Relaxed structures: Sr2MgIrO6

In Sr2MgIrO6, every Sr atom was replaced by Ba or Pb. Each began in the structure of Sr2MgIrO6, and the atoms and the lattice relaxed within its symmetry.

Ba2MgIrO6 (Fm-3m), spin-polarized, not the ground state, relaxed in PBE (VASP):
{"group": "Fm-3m", "cell": {"a": 8.176}, "sites": [["Ba", "8c", 0.25, 0.25, 0.25], ["Ir", "4b", 0, 0, 0.5], ["Mg", "4a", 0, 0, 0], ["O", "24e", 0, 0, 0.2594]]}

Ba2MgIrO6 (Fm-3m), held on the lattice of Sr2MgIrO6, spin-polarized, relaxed in PBE (VASP):
{"group": "Fm-3m", "cell": {"a": 7.956}, "sites": [["Ba", "8c", 0.25, 0.25, 0.25], ["Ir", "4b", 0, 0, 0.5], ["Mg", "4a", 0, 0, 0], ["O", "24e", 0, 0, 0.2562]]}
